Magnetic moments of CaCrSi (P63/mmc)

The starting structure is that of CaAlSi (P63/mmc), with Al replaced by Cr.

Method
VASP relaxed the atoms and the lattice in PBE, with PBE PAW potentials (Si, Ca_pv, Cr_pv), a 520 eV cutoff, Gaussian smearing of 0.1 eV and 7×7×1 k-points along the computed cell's own vectors. The spins are collinear and spin–orbit coupling is left out, so no moment has an orbital part. An atom's moment is the part within a sphere round it, so the atoms' moments needn't add up to the cell's. In a test, such moments on V to Ni lay typically 0.2 to 0.4 μB from measured ordered moments. In a test, a search of spin orders like the one below ended with antiparallel spins for three in four known antiferromagnets, and with parallel ones for seven in eight ferromagnets.

Computing times, on virtual CPUs of a shared server
Method | k-points | Work | Runs | Total CPU time
PBE (VASP) | 7×7×1 | 1 cell of 18 atoms, relaxed | 13 | 4.3 h
A total includes any relaxation, mostly from another method's geometry, and further runs for band edges, spin states, other properties or references, whose cells and meshes can differ.

The PBE formation energy is against the pure elements, each relaxed by the same method, and has no fitted corrections. In a test on known compounds, such values lay typically 0.05 eV per atom from measured enthalpies, and over 0.18 in one case of ten. It doesn't show whether the crystal is stable against other compounds.

Structure
The crystal is hexagonal (P63/mmc). Its 18-atom cell in POSCAR format:
CaCrSi
1.0
4.354 0 0
-2.177 3.7707 0
0 0 23.7615
Si Ca Cr
6 6 6
Direct
0.6667 0.3333 0.0827
0.6667 0.3333 0.4173
0.6667 0.3333 0.25
0.3333 0.6667 0.75
0.3333 0.6667 0.5827
0.3333 0.6667 0.9173
0 0 0.8334
0 0 0.3334
0 0 0.6666
0 0 0.5
0 0 0.1666
0 0 0
0.6667 0.3333 0.917
0.6667 0.3333 0.75
0.6667 0.3333 0.583
0.3333 0.6667 0.417
0.3333 0.6667 0.25
0.3333 0.6667 0.083

Spin moments in μB, in the same order of atoms:
PBE: 0.14 0.14 −0.16 0.16 −0.14 −0.14 −0.01 0.01 −0.01 0.00 0.01 0.00 3.47 −3.49 3.47 −3.47 3.49 −3.47

Results
Net spin moment of the 18-atom cell: PBE gives 0.00 μB
Formation energy: PBE gives −0.015 eV/atom
Volume: PBE gives 21.67 Å³ per atom

In PBE the state given has antiparallel spins that cancel, and no gap or one of under 0.1 eV. Its spins started with sizes of 3 μB on Cr. The crystal was first relaxed from a start with parallel spins, and two other patterns of signs were then tried at that geometry. The lower lay 43 meV per atom of Cr below the first state, so it was relaxed in its turn and is the one given. The first had parallel spins, with a net moment of 23.49 μB for this cell. An order that wasn't tried may lie lower. The relaxation kept the symmetry of the atoms and their starting spins. Any distortions of under 0.02 Å were then averaged out.